Relaxed structures: TiMoS3Se

In TiMoS3Se, every Mo atom was replaced by V, Nb, W or Re. Each began in the structure of TiMoS3Se, and the atoms and the lattice relaxed within its symmetry.

TiMoS3Se (P3m1), relaxed in LDA (SIESTA):
{"group": "P3m1", "cell": {"a": 3.22, "c": 11.939}, "sites": [["Mo", "1b", "1/3", "2/3", 0.2532], ["S", "1a", 0, 0, 0.1249], ["S", "1a", 0, 0, 0.3813], ["S", "1b", "1/3", "2/3", 0.6172], ["Se", "1b", "1/3", "2/3", 0.8842], ["Ti", "1a", 0, 0, 0.7391]]}

TiVS3Se (P3m1), spin-polarized, relaxed in LDA (SIESTA) (doubtful):
{"group": "P3m1", "cell": {"a": 3.22, "c": 11.61}, "sites": [["S", "1a", 0, 0, 0.1303], ["S", "1a", 0, 0, 0.3783], ["S", "1b", "1/3", "2/3", 0.6125], ["Se", "1b", "1/3", "2/3", 0.887], ["Ti", "1a", 0, 0, 0.7375], ["V", "1b", "1/3", "2/3", 0.2545]]}

TiNbS3Se (P3m1), relaxed in PBE+D3(BJ) (GPAW):
{"group": "P3m1", "cell": {"a": 3.336, "c": 11.912}, "sites": [["Nb", "1b", "1/3", "2/3", 0.254], ["S", "1a", 0, 0, 0.1236], ["S", "1a", 0, 0, 0.384], ["S", "1b", "1/3", "2/3", 0.6186], ["Se", "1b", "1/3", "2/3", 0.8811], ["Ti", "1a", 0, 0, 0.7387]]}

TiNbS3Se (P3m1), relaxed in LDA (SIESTA):
{"group": "P3m1", "cell": {"a": 3.312, "c": 11.745}, "sites": [["Nb", "1b", "1/3", "2/3", 0.2547], ["S", "1a", 0, 0, 0.1229], ["S", "1a", 0, 0, 0.3861], ["S", "1b", "1/3", "2/3", 0.6168], ["Se", "1b", "1/3", "2/3", 0.8822], ["Ti", "1a", 0, 0, 0.7373]]}

TiWS3Se (P3m1), relaxed in PBE+D3(BJ) (GPAW):
{"group": "P3m1", "cell": {"a": 3.246, "c": 12.128}, "sites": [["S", "1a", 0, 0, 0.1263], ["S", "1a", 0, 0, 0.3806], ["S", "1b", "1/3", "2/3", 0.6186], ["Se", "1b", "1/3", "2/3", 0.8815], ["Ti", "1a", 0, 0, 0.7395], ["W", "1b", "1/3", "2/3", 0.2535]]}

TiWS3Se (P3m1), relaxed in LDA (SIESTA):
{"group": "P3m1", "cell": {"a": 3.218, "c": 11.975}, "sites": [["S", "1a", 0, 0, 0.1249], ["S", "1a", 0, 0, 0.3815], ["S", "1b", "1/3", "2/3", 0.6174], ["Se", "1b", "1/3", "2/3", 0.8839], ["Ti", "1a", 0, 0, 0.7391], ["W", "1b", "1/3", "2/3", 0.2532]]}

TiReS3Se (P3m1), unstable to distortion according to a learned potential, relaxed in PBE+D3(BJ) (GPAW):
{"group": "P3m1", "cell": {"a": 3.293, "c": 11.752}, "sites": [["Re", "1b", "1/3", "2/3", 0.2532], ["S", "1a", 0, 0, 0.1288], ["S", "1a", 0, 0, 0.3772], ["S", "1b", "1/3", "2/3", 0.6161], ["Se", "1b", "1/3", "2/3", 0.8846], ["Ti", "1a", 0, 0, 0.7401]]}

TiReS3Se (P3m1), unstable to distortion according to a learned potential, relaxed in LDA (SIESTA):
{"group": "P3m1", "cell": {"a": 3.258, "c": 11.567}, "sites": [["Re", "1b", "1/3", "2/3", 0.2528], ["S", "1a", 0, 0, 0.1253], ["S", "1a", 0, 0, 0.3796], ["S", "1b", "1/3", "2/3", 0.6147], ["Se", "1b", "1/3", "2/3", 0.8874], ["Ti", "1a", 0, 0, 0.7402]]}

TiVS3Se (P3m1), held on the lattice of TiMoS3Se, spin-polarized, relaxed in PBE+D3(BJ) (GPAW):
{"group": "P3m1", "cell": {"a": 3.248, "c": 12.074}, "sites": [["S", "1a", 0, 0, 0.1322], ["S", "1a", 0, 0, 0.3746], ["S", "1b", "1/3", "2/3", 0.6179], ["Se", "1b", "1/3", "2/3", 0.8828], ["Ti", "1a", 0, 0, 0.7394], ["V", "1b", "1/3", "2/3", 0.2532]]}

TiVS3Se (P3m1), held on the lattice of TiMoS3Se, spin-polarized, relaxed in LDA (SIESTA):
{"group": "P3m1", "cell": {"a": 3.22, "c": 11.936}, "sites": [["S", "1a", 0, 0, 0.1329], ["S", "1a", 0, 0, 0.3753], ["S", "1b", "1/3", "2/3", 0.6158], ["Se", "1b", "1/3", "2/3", 0.8842], ["Ti", "1a", 0, 0, 0.7378], ["V", "1b", "1/3", "2/3", 0.254]]}
